Crystal record: Hg3S2Te (P63mc)

Hg3S2Te was built from Zn3S2Te (P63mc; itself made from ZnS by substitution) by replacing Zn by Hg.

The geometry is from r2SCAN (our DFT code, 500 eV cutoff) under symmetry constraints. Values from PBEsol (our DFT code) and the machine-learned potential PET-OMAD-S follow a separate relaxation.

Computing times, on virtual CPUs of a shared AMD EPYC server
Method | k-points | One run
r2SCAN (our DFT code) | 7×7×1 | 73 s on 1 CPU
PBEsol (our DFT code) | 7×7×1 | 50 s on 1 CPU
TASK (GPAW) | 7×7×1 | not given
HSE06 (VASP) | 4×4×1 | not given
PET-OMAD-S | n/a | under 1 s on 1 CPU
One run is the wall time to compute the 12-atom cell from scratch, at fixed geometry with those k-points, plus any analysis of its bands, orbitals and charges, which differs between methods.

The formation energy's elemental references include the S8 molecule.

data_Hg3S2Te
_symmetry_space_group_name_H-M 'P63mc'
_symmetry_Int_Tables_number 186
_cell_length_a 4.339
_cell_length_b 4.339
_cell_length_c 21.374
_cell_angle_alpha 90
_cell_angle_beta 90
_cell_angle_gamma 120
loop_
_atom_site_label
_atom_site_fract_x
_atom_site_fract_y
_atom_site_fract_z
S1 0.6667 0.3333 0.4534
S2 0.3333 0.6667 0.2976
Hg1 0.6667 0.3333 0.333
Hg2 0.3333 0.6667 0.179
Hg3 0 0 0.4896
Te1 0 0 0.1224

At 0 K, r2SCAN finds a vibration that is very soft or unstable, though PBEsol finds no imaginary vibration at the zone centre.

Formation energy (eV/atom): r2SCAN gives −0.179, PBEsol gives −0.144, PET-OMAD-S gives −0.137
Volume per atom (Å³): r2SCAN gives 29.04, PBEsol gives 28.24, PET-OMAD-S gives 28.20
Bulk modulus (GPa): PBEsol gives 51, PET-OMAD-S gives 49
Shear modulus (GPa): PBEsol gives 14, PET-OMAD-S gives 8
Debye temperature from elasticity (K): PBEsol gives 146, PET-OMAD-S gives 113

It has no band gap in r2SCAN. The hybrid HSE06 in our DFT code has no result, as its electronic state failed the program's own checks.